Relaxed structures: NbCoSn

In NbCoSn, every Nb atom was replaced by V or Ta. Each began in the structure of NbCoSn, and the atoms and the lattice relaxed within its symmetry.

NbCoSn (F-43m), relaxed in PBEsol (VASP):
{"group": "F-43m", "cell": {"a": 5.892}, "sites": [["Co", "4c", 0.25, 0.25, 0.25], ["Nb", "4b", 0, 0, 0.5], ["Sn", "4a", 0, 0, 0]]}

NbCoSn (F-43m), relaxed in LDA (Quantum ESPRESSO):
{"group": "F-43m", "cell": {"a": 5.845}, "sites": [["Co", "4c", 0.25, 0.25, 0.25], ["Nb", "4b", 0, 0, 0.5], ["Sn", "4a", 0, 0, 0]]}

VCoSn (F-43m), relaxed in LDA (Quantum ESPRESSO):
{"group": "F-43m", "cell": {"a": 5.678}, "sites": [["Co", "4c", 0.25, 0.25, 0.25], ["Sn", "4a", 0, 0, 0], ["V", "4b", 0, 0, 0.5]]}

TaCoSn (F-43m), relaxed in LDA (Quantum ESPRESSO):
{"group": "F-43m", "cell": {"a": 5.84}, "sites": [["Co", "4c", 0.25, 0.25, 0.25], ["Sn", "4a", 0, 0, 0], ["Ta", "4b", 0, 0, 0.5]]}

VCoSn (F-43m), held on the lattice of NbCoSn, spin-polarized, relaxed in PBEsol (VASP):
{"group": "F-43m", "cell": {"a": 5.892}, "sites": [["Co", "4c", 0.25, 0.25, 0.25], ["Sn", "4a", 0, 0, 0], ["V", "4b", 0, 0, 0.5]]}

VCoSn (F-43m), held on the lattice of NbCoSn, spin-polarized, relaxed in LDA (Quantum ESPRESSO):
{"group": "F-43m", "cell": {"a": 5.845}, "sites": [["Co", "4c", 0.25, 0.25, 0.25], ["Sn", "4a", 0, 0, 0], ["V", "4b", 0, 0, 0.5]]}
